Relaxed structures: K3NaZn2Sn2

One point defect at a time was put into K3NaZn2Sn2: Na vacancy; K vacancy (site 2 of 3); H interstitial. The perfect cell has 32 atoms. Its lattice was held, and the atoms relaxed.

K3NaZn2Sn2 (Pm), relaxed in r2SCAN:
{"group": "Pm", "cell": {"a": 6.483, "b": 6.087, "c": 6.971, "beta": 104.72}, "sites": [["K", "1a", 0.0148, 0, 0.0005], ["K", "1a", 0.6483, 0, 0.324], ["K", "1b", 0.9234, 0.5, 0.6353], ["Na", "1b", 0.2792, 0.5, 0.311], ["Sn", "1a", 0.2131, 0, 0.5446], ["Sn", "1b", 0.6839, 0.5, 0.0753], ["Zn", "2c", 0.4661, 0.2444, 0.8031]]}

K3NaZn2Sn2 (Pm), relaxed in PBEsol:
{"group": "Pm", "cell": {"a": 6.446, "b": 6.015, "c": 6.883, "beta": 104.81}, "sites": [["K", "1a", 0.3557, 0, 0.6751], ["K", "1a", 0.9861, 0, 0.0008], ["K", "1b", 0.0753, 0.5, 0.364], ["Na", "1b", 0.7179, 0.5, 0.6883], ["Sn", "1a", 0.7925, 0, 0.4583], ["Sn", "1b", 0.3108, 0.5, 0.9214], ["Zn", "2c", 0.5335, 0.2448, 0.1976]]}

A neutral Na vacancy in K3NaZn2Sn2 (Pm), 32-atom cell, spin-polarized, relaxed in r2SCAN:
31
Lattice="-4.7377 -6.0867 -6.724 4.7377 -6.0867 6.724 -8.2285 0 6.7735" pbc="T T T"
Sn -4.18 -6.292 -3.04
Zn -3.061 -4.789 -1.257
Zn -3.221 -7.721 -1.165
K -6.272 -6.176 0.027
K 0.032 -11.911 0.13
K 0.032 -6.349 0.13
Sn -2.315 -3.043 0.521
Sn -2.334 -9.13 0.77
K -9.389 -5.855 2.019
Na 1.228 -3.043 2.013
Na -5.339 -3.043 2.062
Na -5.253 -9.13 2.289
K -2.88 -6.068 2.403
K -2.88 -0.018 2.403
Sn 0.558 -5.881 3.684
Sn -6.227 -6.104 3.757
K -0.891 -9.13 3.976
K -8.444 -9.13 4.166
K -1.629 -3.043 4.271
K -8.158 -3.043 4.511
Zn -4.773 -10.672 5.263
Zn -4.773 -7.588 5.263
Zn -4.953 -4.598 5.433
Zn -4.953 -1.488 5.433
Zn 1.676 -7.385 5.467
Zn 1.517 -4.452 5.559
Sn -3.41 -9.13 6.816
K -1.534 -5.997 6.751
Sn -3.953 -3.043 7.218
K -4.651 -6.318 8.743
Sn -1.489 -6.069 10.481

A neutral Na vacancy in K3NaZn2Sn2 (Pm), 32-atom cell, spin-polarized, relaxed in PBEsol:
31
Lattice="-4.7107 -6.0151 -6.6367 4.7107 -6.0151 6.6367 -8.1804 0 6.6847" pbc="T T T"
K -7.608 -6.016 -4.217
Sn -4.163 -6.226 -3.037
Zn -3.198 -7.635 -1.154
Zn -3.022 -4.764 -1.232
K -6.221 -6.089 0.019
K 0.027 -11.748 0.121
K 0.027 -6.298 0.121
Sn -2.296 -3.008 0.542
Sn -2.319 -9.023 0.797
K -9.348 -5.742 1.966
Na 1.25 -3.008 1.956
Na -5.317 -3.008 2.071
Na -5.249 -9.023 2.258
K -2.897 -6.014 2.42
Sn 0.547 -5.804 3.599
Sn -6.247 -6.044 3.71
K -0.851 -9.023 3.935
K -8.408 -9.023 4.095
K -1.608 -3.008 4.224
K -8.112 -3.008 4.475
Zn -4.744 -10.518 5.193
Zn -4.744 -7.527 5.193
Zn 1.689 -7.266 5.405
Zn -4.926 -4.554 5.351
Zn -4.926 -1.461 5.351
Zn 1.513 -4.395 5.483
Sn -3.296 -9.023 6.695
K -1.511 -5.942 6.655
Sn -3.898 -3.008 7.126
K -4.638 -6.289 8.603
Sn -1.536 -5.986 10.347

A neutral K vacancy (site 2 of 3) in K3NaZn2Sn2 (Pm), 32-atom cell, spin-polarized, relaxed in r2SCAN:
31
Lattice="-4.7377 -6.0867 -6.724 4.7377 -6.0867 6.724 -8.2285 0 6.7735" pbc="T T T"
Sn -4.24 -6.087 -2.903
Zn -3.113 -7.606 -1.152
Zn -3.113 -4.567 -1.152
K -12.553 -6.087 0.077
K -7.076 -6.087 0.273
Sn -1.968 -9.164 0.528
Sn -1.968 -3.009 0.528
Na -5.086 -9.093 2.065
K -2.743 -6.087 2.128
Na -5.086 -3.08 2.065
Na 1.245 -9.21 2.151
Na 1.245 -2.963 2.151
Sn -5.947 -6.087 3.502
Sn 0.414 -6.087 3.789
K -8.199 -8.852 4.079
K -8.199 -3.322 4.079
K -1.614 -9.141 4.382
K -1.614 -3.033 4.382
Zn -4.958 -10.565 5.296
Zn -4.883 -7.511 5.348
Zn -4.883 -4.662 5.348
Zn -4.958 -1.609 5.296
Zn 1.69 -7.566 5.472
Zn 1.69 -4.608 5.472
K -1.784 -6.087 6.745
K -7.918 -6.087 6.809
Sn -4.13 -9.077 7.233
Sn -4.13 -3.096 7.233
K 1.996 -6.087 8.885
K -4.599 -6.087 9.088
Sn -1.255 -6.087 10.294

A neutral K vacancy (site 2 of 3) in K3NaZn2Sn2 (Pm), 32-atom cell, spin-polarized, relaxed in PBEsol:
31
Lattice="-4.7107 -6.0151 -6.6367 4.7107 -6.0151 6.6367 -8.1804 0 6.6847" pbc="T T T"
Sn -4.347 -6.015 -2.817
Zn -3.072 -7.513 -1.165
Zn -3.072 -4.517 -1.165
K -12.47 -6.015 0.09
K -7.026 -6.015 0.211
Sn -1.902 -9.053 0.528
Sn -1.902 -2.977 0.528
Na -5.024 -8.983 1.992
Na -5.024 -3.047 1.992
K -2.743 -6.015 2.071
Na 1.25 -9.141 2.198
Na 1.25 -2.889 2.198
Sn -5.925 -6.015 3.409
Sn 0.365 -6.015 3.747
K -8.122 -8.755 4.043
K -8.122 -3.275 4.043
K -1.623 -9.034 4.322
K -1.623 -2.996 4.322
Zn -4.93 -10.419 5.205
Zn -4.93 -1.611 5.205
Zn -4.832 -7.414 5.261
Zn -4.832 -4.616 5.261
Zn 1.685 -7.491 5.401
Zn 1.685 -4.539 5.401
K -7.85 -6.015 6.729
K -1.788 -6.015 6.657
Sn -4.113 -8.962 7.173
Sn -4.113 -3.068 7.173
K 1.951 -6.015 8.753
K -4.615 -6.015 9.018
Sn -1.288 -6.015 10.144

A neutral H interstitial in K3NaZn2Sn2 (Pm), 32-atom cell, spin-polarized, relaxed in r2SCAN:
33
Lattice="-4.7377 -6.0867 -6.724 4.7377 -6.0867 6.724 -8.2285 0 6.7735" pbc="T T T"
Sn -4.384 -6.114 -3.074
Zn -3.192 -7.586 -1.273
Zn -3.221 -4.731 -1.284
K -6.522 -6.119 0.016
Sn -1.993 -3.043 0.343
Sn -2.216 -9.13 0.555
H -3.066 -3.043 1.82
K -2.902 -6.033 2.142
Na -5.238 -9.13 2.16
Na 1.188 -9.13 2.239
K -9.392 -6.085 2.222
Na 1.243 -3.043 2.185
Na -5.448 -3.043 2.27
Sn -6.095 -6.05 3.648
Sn 0.354 -6.06 3.65
K -8.139 -9.13 4.305
K -1.71 -9.13 4.281
K -8.188 -3.043 4.307
K -1.687 -3.043 4.352
Zn -4.928 -10.723 5.418
Zn -4.928 -7.537 5.418
Zn 1.516 -7.443 5.44
Zn -4.959 -4.576 5.449
Zn -4.959 -1.511 5.449
Zn 1.545 -4.587 5.452
K -1.785 -6.054 6.74
K -8.117 -12.077 6.782
K -8.117 -6.183 6.782
Sn -4.049 -9.13 7.259
Sn -4.015 -3.043 7.304
K -4.654 -6.089 8.946
K 1.836 -6.14 8.866
Sn -1.357 -6.123 10.372

A neutral H interstitial in K3NaZn2Sn2 (Pm), 32-atom cell, spin-polarized, relaxed in PBEsol:
33
Lattice="-4.7107 -6.0151 -6.6367 4.7107 -6.0151 6.6367 -8.1804 0 6.6847" pbc="T T T"
Sn -4.39 -6.041 -3.052
Zn -3.173 -7.502 -1.263
Zn -3.205 -4.666 -1.268
K -6.489 -6.043 0.007
Sn -1.953 -3.008 0.352
Sn -2.175 -9.023 0.566
H -3.015 -3.008 1.842
Na -5.193 -9.023 2.124
K -2.909 -5.961 2.119
Na 1.194 -9.023 2.214
K -9.366 -6.014 2.205
Na -5.401 -3.008 2.209
Na 1.243 -3.008 2.154
Sn -6.085 -5.982 3.576
Sn 0.321 -5.989 3.585
K -1.695 -9.023 4.234
K -8.084 -9.023 4.25
K -8.119 -3.008 4.252
K -1.668 -3.008 4.308
Zn -4.895 -10.595 5.344
Zn -4.895 -7.45 5.344
Zn 1.505 -7.364 5.369
Zn -4.925 -4.522 5.371
Zn 1.538 -4.528 5.373
Zn -4.925 -1.493 5.371
K -1.779 -5.988 6.644
K -8.074 -11.94 6.683
K -8.074 -6.106 6.683
Sn -4.008 -9.023 7.191
Sn -3.972 -3.008 7.232
K 1.802 -6.069 8.756
K -4.655 -6.017 8.842
Sn -1.374 -6.048 10.213
